Relaxed structures: Mo2S3Te

In a sheet of Mo2S3Te, a fraction x of the S atoms was replaced by Se. Every composition used one cell of 6 atoms with 3 of these sites, and the atoms and the in-plane lattice relaxed.

A sheet of Mo2S3Te, relaxed in PBEsol (Quantum ESPRESSO):
6
Lattice="3.2276 0 0 0 5.5498 0 0 0 16.5071" pbc="T T F"
S 2.421 0.457 6.508
S 0.807 3.242 6.571
Mo 2.421 2.283 8.053
Mo 0.807 5.123 8.062
S 2.421 0.467 9.586
Te 0.807 3.243 10.005

A sheet of Mo2SeS2Te, relaxed in PBEsol (Quantum ESPRESSO):
6
Lattice="3.2603 0 0 0 5.6127 0 0 0 16.555" pbc="T T F"
Se 0.815 3.283 6.474
S 2.445 0.461 6.574
Mo 2.445 2.287 8.107
Mo 0.815 5.201 8.115
S 2.445 0.469 9.64
Te 0.815 3.283 10.021

A sheet of Mo2Se2STe, relaxed in PBEsol (Quantum ESPRESSO):
6
Lattice="3.292 0 0 0 5.688 0 0 0 16.6044" pbc="T T F"
Se 0.823 3.328 6.472
S 2.469 0.469 6.604
Mo 2.469 2.331 8.099
Mo 0.823 5.258 8.11
Se 2.469 0.476 9.79
Te 0.823 3.324 9.995

A sheet of Mo2Se3Te, relaxed in PBEsol (Quantum ESPRESSO):
6
Lattice="3.3237 0 0 0 5.7447 0 0 0 16.6538" pbc="T T F"
Se 2.493 0.476 6.5
Se 0.831 3.358 6.541
Mo 2.493 2.372 8.154
Mo 0.831 5.293 8.16
Se 2.493 0.482 9.805
Te 0.831 3.356 10.048
